Relaxed structures: In2GaAlN4

A uniaxial stress strained In2GaAlN4 along [100]. Positive strain is tensile. Indices refer to the conventional cell of the ordered crystal (Cm). The atoms and the rest of the lattice relaxed, so that the only stress is the imposed one.

In2GaAlN4 (Cm), +0.75% uniaxial strain along [100], relaxed in PBE (VASP):
{"group": "Cm", "cell": {"a": 12.454, "b": 3.356, "c": 5.868, "beta": 118.01}, "sites": [["Al", "2a", 0.2471, 0, 0.9114], ["Ga", "2a", 0.0058, 0.5, 0.842], ["In", "2a", 0.2552, 0.5, 0.4253], ["In", "2a", 0.494, 0.5, 0.3253], ["N", "2a", 0.0613, 0.5, 0.2103], ["N", "2a", 0.0681, 0, 0.7472], ["N", "2a", 0.2962, 0.5, 0.1016], ["N", "2a", 0.3224, 0, 0.6869]]}

In2GaAlN4 (Cm), +1.5% uniaxial strain along [100], relaxed in PBE (VASP):
{"group": "Cm", "cell": {"a": 12.469, "b": 3.351, "c": 5.87, "beta": 117.65}, "sites": [["Al", "2a", 0.247, 0, 0.583], ["Ga", "2a", 0.0056, 0.5, 0.1696], ["In", "2a", 0.2549, 0.5, 0.0852], ["In", "2a", 0.4937, 0.5, 0.663], ["N", "2a", 0.0615, 0.5, 0.9123], ["N", "2a", 0.0682, 0, 0.389], ["N", "2a", 0.2964, 0.5, 0.4905], ["N", "2a", 0.3226, 0, 0.9574]]}

In2GaAlN4 (Cm), +2.25% uniaxial strain along [100], relaxed in PBE (VASP):
{"group": "Cm", "cell": {"a": 12.466, "b": 3.347, "c": 5.871, "beta": 117.14}, "sites": [["Al", "2a", 0.2531, 0.5, 0.4168], ["Ga", "2a", 0.4945, 0, 0.8303], ["In", "2a", 0.0065, 0, 0.3366], ["In", "2a", 0.2453, 0, 0.9147], ["N", "2a", 0.1772, 0.5, 0.0431], ["N", "2a", 0.2034, 0, 0.5097], ["N", "2a", 0.4317, 0.5, 0.6111], ["N", "2a", 0.4382, 0, 0.0878]]}

In2GaAlN4 (Cm), +2.25% uniaxial strain along [100], other dimensions held, relaxed in PBE (VASP):
{"group": "Cm", "cell": {"a": 12.562, "b": 3.361, "c": 5.894, "beta": 117.56}, "sites": [["Al", "2a", 0.2529, 0.5, 0.4168], ["Ga", "2a", 0.4945, 0, 0.8307], ["In", "2a", 0.0064, 0, 0.3371], ["In", "2a", 0.2456, 0, 0.9153], ["N", "2a", 0.1775, 0.5, 0.0424], ["N", "2a", 0.2032, 0, 0.5094], ["N", "2a", 0.4315, 0.5, 0.6106], ["N", "2a", 0.4385, 0, 0.0877]]}
